Relaxed structures: TlInS2

In TlInS2, every Tl atom was replaced by K, Rb, Ag or Cs. Each began in the structure of TlInS2, and the atoms and the lattice relaxed within its symmetry.

TlInS2 (I4/mcm), relaxed in WC (GPAW):
{"group": "I4/mcm", "cell": {"a": 7.703, "c": 6.618}, "sites": [["In", "4b", 0, 0.5, 0.25], ["S", "8h", 0.1711, 0.3289, 0], ["Tl", "4a", 0, 0, 0.25]]}

KInS2 (I4/mcm), relaxed in WC (SIESTA):
{"group": "I4/mcm", "cell": {"a": 7.712, "c": 6.71}, "sites": [["In", "4b", 0, 0.5, 0.25], ["K", "4a", 0, 0, 0.25], ["S", "8h", 0.1722, 0.3278, 0]]}

RbInS2 (I4/mcm), relaxed in PBEsol (our DFT code):
{"group": "I4/mcm", "cell": {"a": 7.95, "c": 6.746}, "sites": [["In", "4b", 0, 0.5, 0.25], ["Rb", "4a", 0, 0, 0.25], ["S", "8h", 0.1636, 0.3364, 0]]}

RbInS2 (I4/mcm), relaxed in WC (SIESTA):
{"group": "I4/mcm", "cell": {"a": 7.956, "c": 6.792}, "sites": [["In", "4b", 0, 0.5, 0.25], ["Rb", "4a", 0, 0, 0.25], ["S", "8h", 0.1657, 0.3343, 0]]}

AgInS2 (I4/mcm), unstable to distortion according to a learned potential, relaxed in r2SCAN (our DFT code):
{"group": "I4/mcm", "cell": {"a": 7.213, "c": 6.502}, "sites": [["Ag", "4a", 0, 0, 0.25], ["In", "4b", 0, 0.5, 0.25], ["S", "8h", 0.1848, 0.3152, 0]]}

AgInS2 (I4/mcm), unstable to distortion according to a learned potential, relaxed in PBEsol (our DFT code):
{"group": "I4/mcm", "cell": {"a": 7.044, "c": 6.428}, "sites": [["Ag", "4a", 0, 0, 0.25], ["In", "4b", 0, 0.5, 0.25], ["S", "8h", 0.1906, 0.3094, 0]]}

AgInS2 (I4/mcm), unstable to distortion according to a learned potential, relaxed in WC (SIESTA):
{"group": "I4/mcm", "cell": {"a": 7.069, "c": 6.471}, "sites": [["Ag", "4a", 0, 0, 0.25], ["In", "4b", 0, 0.5, 0.25], ["S", "8h", 0.1922, 0.3078, 0]]}

CsInS2 (I4/mcm), relaxed in PBEsol (our DFT code):
{"group": "I4/mcm", "cell": {"a": 8.245, "c": 6.883}, "sites": [["Cs", "4a", 0, 0, 0.25], ["In", "4b", 0, 0.5, 0.25], ["S", "8h", 0.1558, 0.3442, 0]]}

CsInS2 (I4/mcm), relaxed in WC (GPAW):
{"group": "I4/mcm", "cell": {"a": 8.227, "c": 6.882}, "sites": [["Cs", "4a", 0, 0, 0.25], ["In", "4b", 0, 0.5, 0.25], ["S", "8h", 0.1561, 0.3439, 0]]}

KInS2 (I4/mcm), held on the lattice of TlInS2, relaxed in r2SCAN (our DFT code):
{"group": "I4/mcm", "cell": {"a": 7.902, "c": 6.699}, "sites": [["In", "4b", 0, 0.5, 0.25], ["K", "4a", 0, 0, 0.25], ["S", "8h", 0.166, 0.334, 0]]}

KInS2 (I4/mcm), held on the lattice of TlInS2, relaxed in PBEsol (our DFT code):
{"group": "I4/mcm", "cell": {"a": 7.733, "c": 6.629}, "sites": [["In", "4b", 0, 0.5, 0.25], ["K", "4a", 0, 0, 0.25], ["S", "8h", 0.1701, 0.3299, 0]]}

KInS2 (I4/mcm), held on the lattice of TlInS2, relaxed in WC (SIESTA):
{"group": "I4/mcm", "cell": {"a": 7.758, "c": 6.671}, "sites": [["In", "4b", 0, 0.5, 0.25], ["K", "4a", 0, 0, 0.25], ["S", "8h", 0.1718, 0.3282, 0]]}
